Crystal record: In2Sc2Se3Te3 (Imm2)

In2Sc2Se3Te3 was modelled from In2Sb2Se3Te3 (Imm2; itself made from Sb2Te3 by substitution) by replacing Sb by Sc.

We optimised the atoms and lattice with plane-wave PBEsol in VASP, keeping the symmetry. We then ran rSCAN (VASP) on the result. For comparison we relaxed it with the machine-learned potential PET-OMat-S.

Computing times, on virtual CPUs of a shared server
Method | k-points | One run
PBEsol (VASP) | 7×7×7 | 4.3 min on 2 CPUs
rSCAN (VASP) | 7×7×7 | 7.4 min on 4 CPUs
PET-OMat-S | n/a | under 1 s on 1 CPU
One run is the wall time to compute the 10-atom cell from scratch, at fixed geometry with those k-points, plus any analysis of its bands, orbitals and charges, which differs between methods.

An atom moved by 0.8 Å as the cell relaxed, so its bonds may not be those that it was built with. The cell's proportions changed by 25% as it relaxed. A machine-learned potential finds that this structure, once disturbed, distorts and gains at least 58 meV per atom. The density of states is a broadened average over interpolated bands, and can be 20% or more from the value at the Fermi level itself.

The crystal is orthorhombic, Imm2 (No. 44), with a = 3.937 Å, b = 5.488 Å, c = 25.349 Å. Its sites are Se 2a (0, 0, 0.8575), 2a (0, 0, 0.2890), 2a (0, 0, 0.5176); In 2b (0, 1/2, 0.0918), 2b (1/2, 0, 0.4079); Sc 2b (0, 1/2, 0.2919), 2b (1/2, 0, 0.2176); Te 2a (0, 0, 0.1301), 2a (0, 0, 0.7023), 2b (0, 1/2, 0.4943).

Property | Method and value
Formation energy (eV/atom) | PBEsol gives −0.763, PET-OMat-S gives −0.784
Volume per atom (Å³) | PBEsol gives 27.39, PET-OMat-S gives 29.60
Density of states within 0.4 eV of E_F (states/eV per atom) | PBEsol gives 0.33, rSCAN gives 0.27

It has no band gap in PBEsol, and the states at the Fermi level are mainly Te p and Sc d.

At 0 K, PET-OMat-S finds it unstable, with imaginary vibration at the zone centre (down to 103i cm⁻¹).